Trigonal In3TeSeS from first principles

The starting structure is that of InTe (Fm-3m), with 1/3 of the Te replaced by S and 1/3 of the Te replaced by Se in one ordered arrangement.

Structure relaxed by PBEsol in the program VASP. Relaxed separately: the machine-learned potential PET-OMat-S.

Computing times, on virtual CPUs of a shared server
Method | k-points | One run
PBEsol (VASP) | 11×11×4 | 3.4 min on 1 CPU
PET-OMat-S | n/a | under 1 s on 1 CPU
One run is the wall time to compute the 6-atom cell from scratch, at fixed geometry with those k-points, plus any analysis of its bands, orbitals and charges, which differs between methods.

The density of states is a broadened average over interpolated bands, and can be 20% or more from the value at the Fermi level itself. The formation energy's elemental references include the S8 molecule.

The crystal is trigonal (P3m1). Its primitive cell in extended XYZ format, in Å:
6
Lattice="4.1492 0 0 -2.0746 3.5933 0 0 0 10.1473" pbc="T T T"
S 0 2.396 8.425
Se 2.075 1.198 1.7
In 0 0 10.049
In 2.075 1.198 6.998
In 0 2.396 3.247
Te 0 0 5.097

At 0 K, PET-OMat-S finds no imaginary vibration in a supercell of 24 atoms.

Property | PBEsol | PET-OMat-S
Formation energy (eV/atom) | −0.372 | −0.374
Volume per atom (Å³) | 25.22 | 27.33
Bulk modulus (GPa) | n/a | 41
Density of states at E_F (states/eV per atom) | 0.43 | n/a

It has no band gap in PBEsol.